Relaxed structures: Mg2Cd2HgSe5

In Mg2Cd2HgSe5, every Se atom was replaced by S or Te. Each began in the structure of Mg2Cd2HgSe5, and the atoms and the lattice relaxed within its symmetry.

Mg2Cd2HgS5 (P3m1), held on the lattice of Mg2Cd2HgSe5, relaxed in PBE (VASP):
{"group": "P3m1", "cell": {"a": 4.35, "c": 35.235}, "sites": [["Cd", "1a", 0, 0, 0.1044], ["Cd", "1a", 0, 0, 0.3021], ["Cd", "1a", 0, 0, 0.8974], ["Cd", "1b", "1/3", "2/3", 0.4046], ["Hg", "1b", "1/3", "2/3", 0.0005], ["Hg", "1b", "1/3", "2/3", 0.7931], ["Mg", "1a", 0, 0, 0.5039], ["Mg", "1a", 0, 0, 0.6941], ["Mg", "1b", "1/3", "2/3", 0.2037], ["Mg", "1b", "1/3", "2/3", 0.5989], ["S", "1a", 0, 0, 0.0276], ["S", "1a", 0, 0, 0.2255], ["S", "1a", 0, 0, 0.4304], ["S", "1a", 0, 0, 0.621], ["S", "1a", 0, 0, 0.8203], ["S", "1b", "1/3", "2/3", 0.1302], ["S", "1b", "1/3", "2/3", 0.3279], ["S", "1b", "1/3", "2/3", 0.5259], ["S", "1b", "1/3", "2/3", 0.7155], ["S", "1b", "1/3", "2/3", 0.9228]]}
